Crystal record: WNbCo6 (P4/mmm)

This crystal was derived from TiNbCo6 (P4/mmm; itself made from TiCo3 by substitution) by replacing Ti by W.

How was it computed?
VASP relaxed the cell in r2SCAN, with PBE PAW potentials (Co, Nb_sv, W_sv), a 450 eV cutoff, Gaussian smearing of 0.1 eV. That geometry also served for LDA (GPAW). A copy was also relaxed with PBEsol (VASP) and the machine-learned potential PET-OMat-S.

Computing times, on virtual CPUs of a shared Intel Xeon server
Method | k-points | One run
r2SCAN (VASP) | 10×10×5 | not given
r2SCAN (GPAW) | 10×10×5 | 2.4 min on 8 CPUs
PBEsol (VASP) | 10×10×5 | not given
LDA (GPAW) | 10×10×5 | 3.5 min on 2 CPUs
r2SCAN+rVV10 (VASP) | 10×10×5 | not given
PET-OMat-S | n/a | under 1 s on 1 CPU
One run is the wall time to compute the 8-atom cell from scratch, at fixed geometry with those k-points, plus any analysis of its bands, orbitals and charges, which differs between methods.

The properties listed below are for a state with no moment on Co. The density of states is a broadened average over interpolated bands, and can be 20% or more from the value at the Fermi level itself.

What does the calculation predict?
Formation energy (eV/atom): r2SCAN gives 0.059, PBEsol gives −0.164, PET-OMat-S gives −0.108
Volume per atom (Å³): r2SCAN gives 11.48, PBEsol gives 11.34, PET-OMat-S gives 11.84
Bulk modulus (GPa): PET-OMat-S gives 224
Density of states at E_F (states/eV per atom): r2SCAN gives 0.87, PBEsol gives 0.96, LDA gives 0.98

It has no band gap in r2SCAN, and the states at the Fermi level are mainly Co d.

What is known of its stability?
At 0 K, PET-OMat-S finds no imaginary vibration in a supercell of 32 atoms. In r2SCAN it is unstable against its elements.

Where are the atoms?
data_WNbCo6
_symmetry_space_group_name_H-M 'P4/mmm'
_symmetry_Int_Tables_number 123
_cell_length_a 3.581
_cell_length_b 3.581
_cell_length_c 7.159
_cell_angle_alpha 90
_cell_angle_beta 90
_cell_angle_gamma 90
loop_
_atom_site_label
_atom_site_fract_x
_atom_site_fract_y
_atom_site_fract_z
W1 0 0 0.5
Co1 0 0.5 0.2559
Co2 0.5 0.5 0
Co3 0.5 0.5 0.5
Nb1 0 0 0